NbMnAs5 (Pnma)

The starting structure is that of Nb2P5 (Pnma), with the Nb on one of its sites replaced by Mn, and P replaced by As.

VASP relaxed the atoms and the lattice in PBE, with PBE PAW potentials (Mn_pv, As, Nb_pv), a 520 eV cutoff, Gaussian smearing of 0.1 eV and 2×8×3 k-points along the computed cell's own vectors. The spins are collinear and spin–orbit coupling is left out, so no moment has an orbital part. An atom's moment is the part within a sphere round it, so the atoms' moments needn't add up to the cell's. In a test, such moments on V to Ni lay typically 0.2 to 0.4 μB from measured ordered moments. In a test, a search of spin orders like the one below ended with antiparallel spins for three in four known antiferromagnets, and with parallel ones for seven in eight ferromagnets.

Computing times, on virtual CPUs of a shared server
Method | k-points | Work | Runs | Total CPU time
PBE (VASP) | 2×8×3 | 1 cell of 28 atoms, relaxed | 5 | 6.4 h
A total includes any relaxation, mostly from another method's geometry, and further runs for band edges, spin states, other properties or references, whose cells and meshes can differ.

The PBE formation energy is against the pure elements, each relaxed by the same method, and has no fitted corrections. In a test on known compounds, such values lay typically 0.05 eV per atom from measured enthalpies, and over 0.18 in one case of ten. It doesn't show whether the crystal is stable against other compounds.

Net spin moment of the 28-atom cell: PBE gives 11.16 μB
Formation energy: PBE gives −0.206 eV/atom
Volume: PBE gives 18.43 Å³ per atom

In PBE the state given has parallel spins, and no gap or one of under 0.1 eV. Its spins started with sizes of 4 μB on Mn. The crystal was first relaxed from a start with parallel spins, and two other patterns of signs were then tried at that geometry. The first state is the one given. The nearest other had antiparallel spins that cancel, and lay 2 meV per atom of Mn above it. So small a difference leaves the true order open. The relaxation kept the symmetry of the atoms and their starting spins. Any distortions of under 0.02 Å were then averaged out.

The crystal is orthorhombic (Pnma). Its 28-atom cell in extended XYZ format, in Å:
28
Lattice="16.9648 0 0 0 3.5539 0 0 0 8.5569" pbc="T T T"
Mn 13.039 0.888 2.812
Mn 3.926 2.665 5.744
Mn 12.409 2.665 7.091
Mn 4.556 0.888 1.466
As 11.633 2.665 1.433
As 5.331 0.888 7.124
As 13.814 0.888 5.711
As 3.151 2.665 2.846
As 13.795 0.888 8.537
As 3.17 2.665 0.02
As 11.652 2.665 4.258
As 5.313 0.888 4.298
As 0.761 0.888 3.869
As 16.204 2.665 4.688
As 7.721 2.665 8.147
As 9.243 0.888 0.41
As 6.23 2.665 1.532
As 10.735 0.888 7.025
As 2.253 0.888 5.81
As 14.712 2.665 2.747
As 16.525 2.665 1.044
As 0.439 0.888 7.513
As 8.922 0.888 5.322
As 8.043 2.665 3.234
Nb 10.114 0.888 2.901
Nb 6.851 2.665 5.656
Nb 15.333 2.665 7.18
Nb 1.632 0.888 1.377

Spin moments in μB, in the same order of atoms:
PBE: 2.80 2.80 2.80 2.80 −0.06 −0.06 −0.06 −0.06 −0.05 −0.05 −0.05 −0.05 0.00 0.00 0.00 0.00 −0.05 −0.05 −0.05 −0.05 0.01 0.01 0.01 0.01 0.14 0.14 0.14 0.14